Relaxed structures: Sb2FeGaO6

In Sb2FeGaO6, every Sb atom was replaced by P, As or Bi. Each began in the structure of Sb2FeGaO6, and the atoms and the lattice relaxed within its symmetry.

Bi2FeGaO6 (R3), spin-polarized, relaxed in PBEsol (VASP):
{"group": "R3", "cell": {"a": 5.55, "c": 13.767}, "sites": [["Bi", "3a", 0, 0, 0.0022], ["Bi", "3a", 0, 0, 0.5049], ["Fe", "3a", 0, 0, 0.7757], ["Ga", "3a", 0, 0, 0.2796], ["O", "9b", 0.0151, 0.5811, 0.5481], ["O", "9b", 0.0195, 0.4394, 0.0465]]}

As2FeGaO6 (R3), held on the lattice of Sb2FeGaO6, spin-polarized, relaxed in PBEsol (VASP):
{"group": "R3", "cell": {"a": 5.555, "c": 13.976}, "sites": [["As", "3a", 0, 0, 0.4729], ["As", "3a", 0, 0, 0.9713], ["Fe", "3a", 0, 0, 0.7758], ["Ga", "3a", 0, 0, 0.2781], ["O", "9b", 0.0296, 0.5388, 0.558], ["O", "9b", 0.0339, 0.4949, 0.0579]]}
